PbCd3TeSSe2 (Cm)

PbCd3TeSSe2 was derived from PbZn3S2Se2 (Cmm2; itself made from CdZn3Se4 by substitution) by replacing 50% of the S by Te in an ordered pattern, then replacing Zn by Cd.

Method
r2SCAN: meta-GGA DFT (our DFT code), gave the structure
HSE06: hybrid DFT (VASP), at the r2SCAN geometry
PBEsol: plane-wave DFT (our DFT code), relaxed for itself

Computing times, on virtual CPUs of a shared AMD EPYC server
Method | k-points | One run
r2SCAN (our DFT code) | 4×4×4 | 77 s on 1 CPU
PBEsol (our DFT code) | 4×4×4 | 42 s on 1 CPU
MS2 (VASP) | 4×4×4 | not given
HLE17 (VASP) | 4×4×4 | not given
HSE06 (VASP) | 3×3×3 | not given
HSEsol (our DFT code) | 3×3×3 | 56 s on 2 CPUs
One run is the wall time to compute the 8-atom cell from scratch, at fixed geometry with those k-points, plus any analysis of its bands, orbitals and charges, which differs between methods.

Spin-orbit coupling is left out of the properties listed below, though the crystal holds Pb and Te. The formation energy's elemental references include the S8 molecule.

Properties
Property | r2SCAN | HSE06 | PBEsol
Band gap (eV) | 1.57 | 1.98 | 1.19
Formation energy (eV/atom) | −0.629 | n/a | −0.449
Volume per atom (Å³) | 30.64 | n/a | 29.45
Mean static permittivity | 12.3 | n/a | 14.0
Bulk modulus (GPa) | n/a | n/a | 29
Harmonic-mean electron mass (m_e) | 0.315 | n/a | 0.267

In r2SCAN the gap is indirect; the valence edge is mainly Se p and S p.

Stability
At 0 K, r2SCAN finds no imaginary vibration at the zone centre.

Structure
data_PbCd3TeSSe2
_symmetry_space_group_name_H-M 'Cm'
_symmetry_Int_Tables_number 8
_cell_length_a 8.563
_cell_length_b 9.024
_cell_length_c 6.391
_cell_angle_alpha 90
_cell_angle_beta 96.85
_cell_angle_gamma 90
loop_
_atom_site_label
_atom_site_fract_x
_atom_site_fract_y
_atom_site_fract_z
Te1 0.7634 0 0.7633
S1 0.2546 0 0.7014
Cd1 0.24 0.2451 0.4997
Cd2 0.4941 0 0.985
Se1 0.4693 0.2284 0.2488
Pb1 0.0694 0 0.0534